Crystal record: Rb6InAlO6 (Cm)

Rb6InAlO6 was modelled from Rb6GaAlO6 (Cm; itself made from K3AlO3 by substitution) by replacing Ga by In.

Method
We optimised the atoms and lattice with plane-wave PBE in VASP, keeping the symmetry. We then ran LDA (Quantum ESPRESSO) on the result. For comparison we relaxed it with the machine-learned potential SevenNet-l3i5.

Computing times, on virtual CPUs of a shared server
Method | k-points | One run
PBE (VASP) | 4×4×4 | not given
LDA (Quantum ESPRESSO) | 4×4×4 | 3.6 min on 6 CPUs
SevenNet-l3i5 | n/a | under 1 s on 1 CPU
One run is the wall time to compute the 14-atom cell from scratch, at fixed geometry with those k-points, plus any analysis of its bands, orbitals and charges, which differs between methods.

Structure
data_Rb6InAlO6
_symmetry_space_group_name_H-M 'Cm'
_symmetry_Int_Tables_number 8
_cell_length_a 7.436
_cell_length_b 11.877
_cell_length_c 7.09
_cell_angle_alpha 90
_cell_angle_beta 102.09
_cell_angle_gamma 90
loop_
_atom_site_label
_atom_site_fract_x
_atom_site_fract_y
_atom_site_fract_z
O1 0.2908 0.1422 0.2749
O2 0.2204 0.3754 0.7358
O3 0.0807 0 0.8318
O4 0.8683 0 0.1073
Al1 0.8324 0 0.8419
In1 0.1614 0 0.1444
Rb1 0.641 0 0.3548
Rb2 0.3756 0 0.6551
Rb3 0.0092 0.202 0.5172
Rb4 0.4998 0.2365 0.0044

Al has 4 O at 1.79 to 1.86 Å; In has 4 O at 2.06 to 2.17 Å.

Properties
Property | Method and value
Band gap (eV) | PBE gives 1.92, LDA gives 1.74
Formation energy (eV/atom) | PBE gives −1.630, SevenNet-l3i5 gives −1.632
Volume per atom (Å³) | PBE gives 21.87, SevenNet-l3i5 gives 21.87
Bulk modulus (GPa) | SevenNet-l3i5 gives 32
Harmonic-mean electron mass (m_e) | PBE gives 0.406

In PBE the gap is direct; the valence edge is mainly O p. Local-orbital LDA in the program SIESTA disagrees on the volume per atom, giving 19.14 Å³.

Stability
At 0 K, SevenNet-l3i5 finds a vibration that is very soft or unstable.